Relaxed structures: SiGe

In SiGe, one Ge atom in 12 (site 1 of 3) was replaced by S, As or Sb. All runs used one cell of 24 atoms, in which the atoms and the lattice relaxed.

SiGe (P3m1), relaxed in r2SCAN (VASP):
{"group": "P3m1", "cell": {"a": 3.925, "c": 9.593}, "sites": [["Ge", "1a", 0, 0, 0.2536], ["Ge", "1b", "1/3", "2/3", 0.1643], ["Ge", "1c", "2/3", "1/3", 0.8322], ["Si", "1a", 0, 0, 0.5036], ["Si", "1b", "1/3", "2/3", 0.9151], ["Si", "1c", "2/3", "1/3", 0.5812]]}

SiGe (P3m1), relaxed in LDA (VASP):
{"group": "P3m1", "cell": {"a": 3.912, "c": 9.556}, "sites": [["Ge", "1a", 0, 0, 0.1643], ["Ge", "1b", "1/3", "2/3", 0.832], ["Ge", "1c", "2/3", "1/3", 0.2538], ["Si", "1a", 0, 0, 0.915], ["Si", "1b", "1/3", "2/3", 0.5809], ["Si", "1c", "2/3", "1/3", 0.504]]}

S substituting for Ge (site 1 of 3) in SiGe (P3m1), 1 in 12, relaxed in r2SCAN (VASP):
{"group": "P3m1", "cell": {"a": 7.846, "c": 9.619}, "sites": [["Ge", "1b", "1/3", "2/3", 0.1716], ["Ge", "1c", "2/3", "1/3", 0.8421], ["Ge", "3d", 0.1764, 0.3527, 0.8367], ["Ge", "3d", 0.3313, 0.1657, 0.1683], ["Ge", "3d", 0.5031, 0.0063, 0.7442], ["S", "1a", 0, 0, 0.7271], ["Si", "1a", 0, 0, 0.4964], ["Si", "1b", "1/3", "2/3", 0.4241], ["Si", "1c", "2/3", "1/3", 0.0896], ["Si", "3d", 0.1676, 0.3352, 0.085], ["Si", "3d", 0.3321, 0.166, 0.4194], ["Si", "3d", 0.5004, 0.0009, 0.4959]]}

S substituting for Ge (site 1 of 3) in SiGe (P3m1), 1 in 12, relaxed in PBEsol (GPAW):
{"group": "P3m1", "cell": {"a": 7.88, "c": 9.536}, "sites": [["Ge", "1b", "1/3", "2/3", 0.1672], ["Ge", "1c", "2/3", "1/3", 0.8424], ["Ge", "3d", 0.1749, 0.3499, 0.8336], ["Ge", "3d", 0.3298, 0.1649, 0.1694], ["Ge", "3d", 0.5037, 0.0073, 0.7424], ["S", "1a", 0, 0, 0.7398], ["Si", "1a", 0, 0, 0.4998], ["Si", "1b", "1/3", "2/3", 0.4221], ["Si", "1c", "2/3", "1/3", 0.0937], ["Si", "3d", 0.1668, 0.3335, 0.0847], ["Si", "3d", 0.3309, 0.1655, 0.4227], ["Si", "3d", 0.5003, 0.0006, 0.4922]]}

S substituting for Ge (site 1 of 3) in SiGe (P3m1), 1 in 12, relaxed in LDA (VASP):
{"group": "P3m1", "cell": {"a": 7.84, "c": 9.484}, "sites": [["Ge", "1b", "1/3", "2/3", 0.1671], ["Ge", "1c", "2/3", "1/3", 0.8423], ["Ge", "3d", 0.175, 0.35, 0.8337], ["Ge", "3d", 0.3298, 0.1649, 0.1695], ["Ge", "3d", 0.5036, 0.0073, 0.7423], ["S", "1a", 0, 0, 0.7397], ["Si", "1a", 0, 0, 0.4998], ["Si", "1b", "1/3", "2/3", 0.422], ["Si", "1c", "2/3", "1/3", 0.0937], ["Si", "3d", 0.1667, 0.3334, 0.0848], ["Si", "3d", 0.3309, 0.1655, 0.4227], ["Si", "3d", 0.5003, 0.0006, 0.4922]]}

As substituting for Ge (site 1 of 3) in SiGe (P3m1), 1 in 12, relaxed in r2SCAN (VASP):
{"group": "P3m1", "cell": {"a": 7.861, "c": 9.562}, "sites": [["As", "1a", 0, 0, 0.747], ["Ge", "1b", "1/3", "2/3", 0.1662], ["Ge", "1c", "2/3", "1/3", 0.8385], ["Ge", "3d", 0.171, 0.342, 0.8365], ["Ge", "3d", 0.3327, 0.1663, 0.1686], ["Ge", "3d", 0.5019, 0.0038, 0.7434], ["Si", "1a", 0, 0, 0.4934], ["Si", "1b", "1/3", "2/3", 0.4191], ["Si", "1c", "2/3", "1/3", 0.0884], ["Si", "3d", 0.0006, 0.5003, 0.4936], ["Si", "3d", 0.1661, 0.3323, 0.0864], ["Si", "3d", 0.3335, 0.1667, 0.4206]]}

As substituting for Ge (site 1 of 3) in SiGe (P3m1), 1 in 12, relaxed in PBEsol (GPAW):
{"group": "P3m1", "cell": {"a": 7.886, "c": 9.553}, "sites": [["As", "1a", 0, 0, 0.748], ["Ge", "1b", "1/3", "2/3", 0.1652], ["Ge", "1c", "2/3", "1/3", 0.8385], ["Ge", "3d", 0.171, 0.3421, 0.8359], ["Ge", "3d", 0.3325, 0.1662, 0.1695], ["Ge", "3d", 0.5023, 0.0046, 0.7426], ["Si", "1a", 0, 0, 0.4943], ["Si", "1b", "1/3", "2/3", 0.4185], ["Si", "1c", "2/3", "1/3", 0.0897], ["Si", "3d", 0.0006, 0.5003, 0.4919], ["Si", "3d", 0.166, 0.3319, 0.0868], ["Si", "3d", 0.3334, 0.1667, 0.422]]}

As substituting for Ge (site 1 of 3) in SiGe (P3m1), 1 in 12, relaxed in LDA (VASP):
{"group": "P3m1", "cell": {"a": 7.846, "c": 9.502}, "sites": [["As", "1a", 0, 0, 0.7479], ["Ge", "1b", "1/3", "2/3", 0.1651], ["Ge", "1c", "2/3", "1/3", 0.8384], ["Ge", "3d", 0.171, 0.342, 0.836], ["Ge", "3d", 0.3325, 0.1663, 0.1695], ["Ge", "3d", 0.5023, 0.0046, 0.7425], ["Si", "1a", 0, 0, 0.4943], ["Si", "1b", "1/3", "2/3", 0.4185], ["Si", "1c", "2/3", "1/3", 0.0896], ["Si", "3d", 0.0006, 0.5003, 0.4919], ["Si", "3d", 0.1659, 0.3319, 0.0869], ["Si", "3d", 0.3335, 0.1667, 0.422]]}

Sb substituting for Ge (site 1 of 3) in SiGe (P3m1), 1 in 12, relaxed in r2SCAN (VASP):
{"group": "P3m1", "cell": {"a": 7.916, "c": 9.622}, "sites": [["Ge", "1b", "1/3", "2/3", 0.1725], ["Ge", "1c", "2/3", "1/3", 0.8366], ["Ge", "3d", 0.1776, 0.3553, 0.8422], ["Ge", "3d", 0.3351, 0.1676, 0.1667], ["Ge", "3d", 0.502, 0.0039, 0.7431], ["Sb", "1a", 0, 0, 0.7468], ["Si", "1a", 0, 0, 0.4773], ["Si", "1b", "1/3", "2/3", 0.4222], ["Si", "1c", "2/3", "1/3", 0.0848], ["Si", "3d", 0.0001, 0.5, 0.4934], ["Si", "3d", 0.1676, 0.3353, 0.0906], ["Si", "3d", 0.3371, 0.1686, 0.4172]]}

Sb substituting for Ge (site 1 of 3) in SiGe (P3m1), 1 in 12, relaxed in PBEsol (GPAW):
{"group": "P3m1", "cell": {"a": 7.941, "c": 9.615}, "sites": [["Ge", "1b", "1/3", "2/3", 0.1721], ["Ge", "1c", "2/3", "1/3", 0.8368], ["Ge", "3d", 0.1776, 0.3552, 0.8415], ["Ge", "3d", 0.3349, 0.1674, 0.167], ["Ge", "3d", 0.5022, 0.0045, 0.7429], ["Sb", "1a", 0, 0, 0.7465], ["Si", "1a", 0, 0, 0.4773], ["Si", "1b", "1/3", "2/3", 0.423], ["Si", "1c", "2/3", "1/3", 0.086], ["Si", "3d", 0.1675, 0.3349, 0.0907], ["Si", "3d", 0.3375, 0.1688, 0.4181], ["Si", "3d", 0.5001, 0.0002, 0.4926]]}

Sb substituting for Ge (site 1 of 3) in SiGe (P3m1), 1 in 12, relaxed in LDA (VASP):
{"group": "P3m1", "cell": {"a": 7.904, "c": 9.551}, "sites": [["Ge", "1b", "1/3", "2/3", 0.1723], ["Ge", "1c", "2/3", "1/3", 0.8361], ["Ge", "3d", 0.1778, 0.3557, 0.8418], ["Ge", "3d", 0.335, 0.1675, 0.1668], ["Ge", "3d", 0.5021, 0.0043, 0.7427], ["Sb", "1a", 0, 0, 0.7471], ["Si", "1a", 0, 0, 0.4771], ["Si", "1b", "1/3", "2/3", 0.423], ["Si", "1c", "2/3", "1/3", 0.0855], ["Si", "3d", 0.0003, 0.5001, 0.4922], ["Si", "3d", 0.1675, 0.335, 0.0913], ["Si", "3d", 0.337, 0.1685, 0.4182]]}
